Crystal record: La2MoO6 (Ccce)

This crystal was derived from Bi2WO6 (Aea2) by replacing W by Mo, then replacing Bi by La.

Method
GPAW relaxed the cell in PBEsol, with GPAW's PBE PAW data sets, plane waves to 800 eV, Gaussian smearing of 0.02 eV. That geometry also served for the hybrid HSE06 (VASP). A copy was also relaxed with the machine-learned potential PET-OMat-S.

Computing times, on virtual CPUs of a shared Intel Xeon server
Method | k-points | One run
PBEsol (GPAW) | 4×4×4 | 8.2 min on 8 CPUs
r2SCAN (VASP) | 4×4×4 | not given
r2SCANh (VASP) | 2×2×2 | not given
HSE06 (VASP) | 2×2×2 | not given
PET-OMat-S | n/a | under 1 s on 1 CPU
One run is the wall time to compute the 18-atom cell from scratch, at fixed geometry with those k-points, plus any analysis of its bands, orbitals and charges, which differs between methods.

An atom moved by 0.8 Å as the cell relaxed, so its bonds may not be those that it was built with.

Properties
Band gap (eV): PBEsol gives 2.66, HSE06 gives 3.94
Formation energy (eV/atom): PBEsol gives −2.986
Volume per atom (Å³): PBEsol gives 14.62, PET-OMat-S gives 15.26
Bulk modulus (GPa): PET-OMat-S gives 94

In PBEsol the gap is indirect; the valence edge is mainly O p; the conduction edge is mainly Mo d.

Stability
At 0 K, PET-OMat-S finds no imaginary vibration in a supercell of 36 atoms.

Structure
The crystal is orthorhombic (Ccce). Its primitive cell in fractional coordinates:
a, b, c = 5.75, 8.469, 8.469 Å; α, β, γ = 140.36°, 90°, 90°
O 0.8316 0.7332 0.5918
O 0.1684 0.5918 0.7332
O 0.6684 0.2332 0.0918
O 0.3316 0.0918 0.2332
O 0.7549 0.4935 0.9935
O 0.2451 0.9935 0.4935
O 0.7451 0.9935 0.4935
O 0.2549 0.4935 0.9935
O 0.8316 0.2538 0.3951
O 0.1684 0.3951 0.2538
O 0.6684 0.7538 0.8951
O 0.3316 0.8951 0.7538
Mo 0 0.4935 0.4935
Mo 0.5 0.9935 0.9935
La 0 0.166 0.8209
La 0 0.8209 0.166
La 0.5 0.666 0.3209
La 0.5 0.3209 0.666